Relaxed structures: TiW7

The amount of Ta in TiW7 was varied, by putting it in place of one W atom (site 1 of 4) in cells of 32, 16 and 8 atoms. In each cell the atoms and the lattice relaxed.

TiW7 (Cmmm), relaxed in LDA (SIESTA):
{"group": "Cmmm", "cell": {"a": 3.134, "b": 4.449, "c": 17.722}, "sites": [["Ti", "2d", 0, 0, 0.5], ["W", "2a", 0, 0, 0], ["W", "4k", 0, 0, 0.2505], ["W", "4l", 0, 0.5, 0.1254], ["W", "4l", 0, 0.5, 0.3748]]}

Ta substituting for W (site 1 of 4) in TiW7 (Cmmm), 3.57% Ta, relaxed in r2SCAN (our DFT code):
32
Lattice="3.1693 4.4999 0 -3.1693 4.4999 0 3.1693 0 17.9138" pbc="T T T"
W 0 4.5 -0.002
W 0 2.246 2.231
W -1.577 4.5 2.214
W 1.577 4.5 2.214
W 0 6.754 2.231
W 1.585 2.25 4.469
W 0 4.5 4.473
Ta 3.169 4.5 4.473
W 1.585 6.75 4.469
W 0 2.244 6.707
W -1.578 4.5 6.721
W 1.578 4.5 6.721
W 0 6.756 6.707
Ti 1.585 2.25 8.969
Ti 0 4.5 8.955
Ti 3.169 4.5 8.967
Ti 1.585 6.75 8.969
W 3.169 2.249 11.223
W 1.584 4.5 11.221
W 4.754 4.5 11.221
W 3.169 6.751 11.223
W 1.585 2.25 13.441
W 0 4.5 13.443
W 3.169 4.5 13.442
W 1.585 6.75 13.441
W 3.169 2.252 15.671
W 1.585 4.5 15.669
W 4.754 4.5 15.669
W 3.169 6.748 15.671
W 1.585 2.25 17.904
W 0 4.5 17.904
W 1.585 6.75 17.904

Ta substituting for W (site 1 of 4) in TiW7 (Cmmm), 3.57% Ta, relaxed in PBEsol (our DFT code):
32
Lattice="3.1536 4.4759 0 -3.1536 4.4759 0 3.1536 0 17.823" pbc="T T T"
W 0 2.235 2.222
W -1.57 4.476 2.207
W 1.57 4.476 2.207
W 0 6.717 2.222
W 1.577 2.238 4.451
W 0 4.476 4.456
Ta 3.154 4.476 4.455
W 1.577 6.714 4.451
W 0 2.233 6.681
W -1.571 4.476 6.695
W 1.571 4.476 6.695
W 0 6.719 6.681
Ti 1.577 2.238 8.924
Ti 0 4.476 8.911
Ti 3.154 4.476 8.921
Ti 1.577 6.714 8.924
W 3.154 2.237 11.158
W 1.577 4.476 11.155
W 4.731 4.476 11.155
W 3.154 6.715 11.158
W 1.577 2.238 13.367
W 0 4.476 13.369
W 3.154 4.476 13.368
W 1.577 6.714 13.367
W 3.154 2.24 15.589
W 1.577 4.476 15.587
W 4.731 4.476 15.587
W 3.154 6.712 15.589
W 1.577 2.238 17.814
W 0 4.476 17.814
W 3.154 4.476 17.821
W 1.577 6.714 17.814

Ta substituting for W (site 1 of 4) in TiW7 (Cmmm), 7.14% Ta, relaxed in r2SCAN (our DFT code):
16
Lattice="3.1742 0 0 0 -4.499 0 -1.5871 -2.2495 -17.9582" pbc="T T T"
W 0 -2.25 -15.767
W 1.587 -4.499 -15.732
W 0 -4.499 -13.48
Ta 1.587 -2.25 -13.473
W 1.587 -4.499 -11.227
W 0 -2.25 -11.191
Ti 0 -4.499 -8.956
Ti 1.587 -2.25 -8.965
W 1.587 -4.499 -6.7
W 0 -2.25 -6.702
W 0 -4.499 -4.484
W 1.587 -2.25 -4.486
W 1.587 -4.499 -2.256
W 0 -2.25 -2.253
W 0 -4.499 -0.015
W 1.587 -2.25 -0.021

Ta substituting for W (site 1 of 4) in TiW7 (Cmmm), 7.14% Ta, relaxed in PBEsol (our DFT code):
16
Lattice="3.1556 0 0 0 -4.4798 0 -1.5778 -2.2399 -17.8545" pbc="T T T"
W 0 -2.24 -15.668
W 1.578 -4.48 -15.636
W 0 -4.48 -13.396
Ta 1.578 -2.24 -13.389
W 1.578 -4.48 -11.153
W 0 -2.24 -11.121
Ti 0 -4.48 -8.905
Ti 1.578 -2.24 -8.914
W 1.578 -4.48 -6.673
W 0 -2.24 -6.674
W 0 -4.48 -4.465
W 1.578 -2.24 -4.467
W 1.578 -4.48 -2.245
W 0 -2.24 -2.243
W 0 -4.48 -0.014
W 1.578 -2.24 -0.018

Ta substituting for W (site 1 of 4) in TiW7 (Cmmm), 14.3% Ta, relaxed in r2SCAN (our DFT code):
8
Lattice="1.5909 -2.2542 0 1.5909 2.2542 0 0 0 18.0103" pbc="T T T"
W 1.591 0 2.181
Ta 0 0 4.496
W 1.591 0 6.804
Ti 0 0 9.039
W 1.591 0 11.299
W 0 0 13.512
W 1.591 0 15.742
W 0 0 17.974

Ta substituting for W (site 1 of 4) in TiW7 (Cmmm), 14.3% Ta, relaxed in PBEsol (our DFT code):
8
Lattice="1.5819 -2.2436 0 1.5819 2.2436 0 0 0 17.8979" pbc="T T T"
W 1.582 0 2.175
Ta 0 0 4.474
W 1.582 0 6.768
Ti 0 0 8.983
W 1.582 0 11.216
W 0 0 13.419
W 1.582 0 15.641
W 0 0 17.865

Ta substituting for W (site 1 of 4) in TiW7 (Cmmm), 14.3% Ta, relaxed in LDA (SIESTA):
8
Lattice="1.5733 -2.2319 0 1.5733 2.2319 0 0 0 17.7809" pbc="T T T"
W 1.573 0 2.171
Ta 0 0 4.45
W 1.573 0 6.723
Ti 0 0 8.919
W 1.573 0 11.133
W 0 0 13.325
W 1.573 0 15.539
W 0 0 17.754
